Crystal record: Nb3WO8 (Cmmm)

Nb3WO8 was built from Nb3VO8 (Cmmm; itself made from NbO2 by substitution) by replacing V by W.

The geometry is from r2SCAN (VASP, 520 eV cutoff) under symmetry constraints. Single-point runs followed with AM05 (ABINIT). Values from PBEsol (VASP) and the machine-learned potential PET-OMat-S follow a separate relaxation.

Computing times, on virtual CPUs of a shared Intel Xeon server
Method | k-points | One run
r2SCAN (VASP) | 6×6×5 | not given
r2SCAN (GPAW) | 6×6×5 | 5.1 min on 8 CPUs
PBEsol (VASP) | 6×6×5 | not given
AM05 (ABINIT) | 6×6×5 | not given
rSCAN (GPAW) | 6×6×5 | 6.2 min on 6 CPUs
PET-OMat-S | n/a | under 1 s on 1 CPU
One run is the wall time to compute the 12-atom cell from scratch, at fixed geometry with those k-points, plus any analysis of its bands, orbitals and charges, which differs between methods.

A machine-learned potential finds that this structure, once disturbed, distorts and gains at least 10 meV per atom. The density of states is a broadened average over interpolated bands, and can be 20% or more from the value at the Fermi level itself.

data_Nb3WO8
_symmetry_space_group_name_H-M 'Cmmm'
_symmetry_Int_Tables_number 65
_cell_length_a 6.989
_cell_length_b 7.026
_cell_length_c 5.691
_cell_angle_alpha 90
_cell_angle_beta 90
_cell_angle_gamma 90
loop_
_atom_site_label
_atom_site_fract_x
_atom_site_fract_y
_atom_site_fract_z
O1 0.2879 0 0
O2 0 0.2124 0.2576
O3 0.2753 0 0.5
W1 0 0 0.5
Nb1 0 0.5 0.2628
Nb2 0 0 0

Property | Method and value
Formation energy (eV/atom) | r2SCAN gives −2.596, PBEsol gives −2.469
Volume per atom (Å³) | r2SCAN gives 11.65, PBEsol gives 11.49, PET-OMat-S gives 12.38
Bulk modulus (GPa) | PET-OMat-S gives 218
Density of states within 0.4 eV of E_F (states/eV per atom) | r2SCAN gives 0.41, PBEsol gives 0.46, AM05 gives 0.46

It has no band gap in r2SCAN, and the states at the Fermi level are mainly Nb d and W d.

At 0 K, PET-OMat-S finds it unstable, with imaginary vibration in a supercell of 48 atoms (down to 110i cm⁻¹).